Relaxed structures: AlCu7

In AlCu7, every Cu atom was replaced by Ni, Ru or Au. Each began in the structure of AlCu7, and the atoms and the lattice relaxed within its symmetry.

AlCu7 (P2/m), relaxed in r2SCAN (VASP):
{"group": "P2/m", "cell": {"a": 4.364, "b": 2.611, "c": 8.48, "beta": 101.53}, "sites": [["Al", "1g", 0.5, 0, 0.5], ["Cu", "1a", 0, 0, 0], ["Cu", "1e", 0.5, 0.5, 0], ["Cu", "1f", 0, 0.5, 0.5], ["Cu", "2m", 0.2477, 0, 0.7527], ["Cu", "2n", 0.2514, 0.5, 0.2473]]}

AlCu7 (P2/m), relaxed in BEEF-vdW (VASP):
{"group": "P2/m", "cell": {"a": 4.464, "b": 2.66, "c": 8.653, "beta": 101.33}, "sites": [["Al", "1g", 0.5, 0, 0.5], ["Cu", "1a", 0, 0, 0], ["Cu", "1e", 0.5, 0.5, 0], ["Cu", "1f", 0, 0.5, 0.5], ["Cu", "2m", 0.2493, 0, 0.7523], ["Cu", "2n", 0.2511, 0.5, 0.2487]]}

AlNi7 (P2/m), spin-polarized, relaxed in PBEsol (VASP):
{"group": "P2/m", "cell": {"a": 4.209, "b": 2.528, "c": 8.191, "beta": 101.73}, "sites": [["Al", "1g", 0.5, 0, 0.5], ["Ni", "1a", 0, 0, 0], ["Ni", "1e", 0.5, 0.5, 0], ["Ni", "1f", 0, 0.5, 0.5], ["Ni", "2m", 0.2428, 0, 0.7526], ["Ni", "2n", 0.2556, 0.5, 0.2493]]}

AlNi7 (P2/m), spin-polarized, relaxed in BEEF-vdW (VASP):
{"group": "P2/m", "cell": {"a": 4.289, "b": 2.578, "c": 8.356, "beta": 101.76}, "sites": [["Al", "1g", 0.5, 0, 0.5], ["Ni", "1a", 0, 0, 0], ["Ni", "1e", 0.5, 0.5, 0], ["Ni", "1f", 0, 0.5, 0.5], ["Ni", "2m", 0.2432, 0, 0.7525], ["Ni", "2n", 0.2568, 0.5, 0.2508]]}

AlRu7 (P2/m), unstable to distortion according to a learned potential, relaxed in r2SCAN (VASP):
{"group": "P2/m", "cell": {"a": 4.617, "b": 2.702, "c": 8.922, "beta": 100.42}, "sites": [["Al", "1g", 0.5, 0, 0.5], ["Ru", "1a", 0, 0, 0], ["Ru", "1e", 0.5, 0.5, 0], ["Ru", "1f", 0, 0.5, 0.5], ["Ru", "2m", 0.2425, 0, 0.7517], ["Ru", "2n", 0.2455, 0.5, 0.2445]]}

AlRu7 (P2/m), unstable to distortion according to a learned potential, relaxed in PBEsol (VASP):
{"group": "P2/m", "cell": {"a": 4.595, "b": 2.686, "c": 8.873, "beta": 100.3}, "sites": [["Al", "1g", 0.5, 0, 0.5], ["Ru", "1a", 0, 0, 0], ["Ru", "1e", 0.5, 0.5, 0], ["Ru", "1f", 0, 0.5, 0.5], ["Ru", "2m", 0.2437, 0, 0.7519], ["Ru", "2n", 0.2445, 0.5, 0.2441]]}

AlRu7 (P2/m), unstable to distortion according to a learned potential, relaxed in BEEF-vdW (VASP):
{"group": "P2/m", "cell": {"a": 4.657, "b": 2.726, "c": 8.995, "beta": 100.4}, "sites": [["Al", "1g", 0.5, 0, 0.5], ["Ru", "1a", 0, 0, 0], ["Ru", "1e", 0.5, 0.5, 0], ["Ru", "1f", 0, 0.5, 0.5], ["Ru", "2m", 0.2439, 0, 0.7518], ["Ru", "2n", 0.2458, 0.5, 0.2449]]}

AlAu7 (P2/m), relaxed in PBEsol (VASP):
{"group": "P2/m", "cell": {"a": 4.106, "b": 4.036, "c": 8.06, "beta": 90.63}, "sites": [["Al", "1c", 0, 0, 0.5], ["Au", "1a", 0, 0, 0], ["Au", "1e", 0.5, 0.5, 0], ["Au", "1h", 0.5, 0.5, 0.5], ["Au", "2m", 0.4999, 0, 0.2572], ["Au", "2n", 0.0012, 0.5, 0.7402]]}

AlAu7 (P2/m), relaxed in BEEF-vdW (VASP):
{"group": "P2/m", "cell": {"a": 4.128, "b": 4.217, "c": 8.341, "beta": 90.49}, "sites": [["Al", "1c", 0, 0, 0.5], ["Au", "1a", 0, 0, 0], ["Au", "1e", 0.5, 0.5, 0], ["Au", "1h", 0.5, 0.5, 0.5], ["Au", "2m", 0.4998, 0, 0.2626], ["Au", "2n", 0.0011, 0.5, 0.7418]]}

AlRu7 (P2/m), held on the lattice of AlCu7, relaxed in r2SCAN (VASP):
{"group": "P2/m", "cell": {"a": 4.364, "b": 2.611, "c": 8.48, "beta": 101.53}, "sites": [["Al", "1g", 0.5, 0, 0.5], ["Ru", "1a", 0, 0, 0], ["Ru", "1e", 0.5, 0.5, 0], ["Ru", "1f", 0, 0.5, 0.5], ["Ru", "2m", 0.2417, 0, 0.7504], ["Ru", "2n", 0.2557, 0.5, 0.2494]]}

AlRu7 (P2/m), held on the lattice of AlCu7, relaxed in PBEsol (VASP):
{"group": "P2/m", "cell": {"a": 4.357, "b": 2.601, "c": 8.443, "beta": 101.32}, "sites": [["Al", "1g", 0.5, 0, 0.5], ["Ru", "1a", 0, 0, 0], ["Ru", "1e", 0.5, 0.5, 0], ["Ru", "1f", 0, 0.5, 0.5], ["Ru", "2m", 0.2436, 0, 0.7504], ["Ru", "2n", 0.2535, 0.5, 0.2489]]}

AlRu7 (P2/m), held on the lattice of AlCu7, relaxed in BEEF-vdW (VASP):
{"group": "P2/m", "cell": {"a": 4.465, "b": 2.66, "c": 8.653, "beta": 101.3}, "sites": [["Al", "1g", 0.5, 0, 0.5], ["Ru", "1a", 0, 0, 0], ["Ru", "1e", 0.5, 0.5, 0], ["Ru", "1f", 0, 0.5, 0.5], ["Ru", "2m", 0.2429, 0, 0.7507], ["Ru", "2n", 0.2534, 0.5, 0.2486]]}
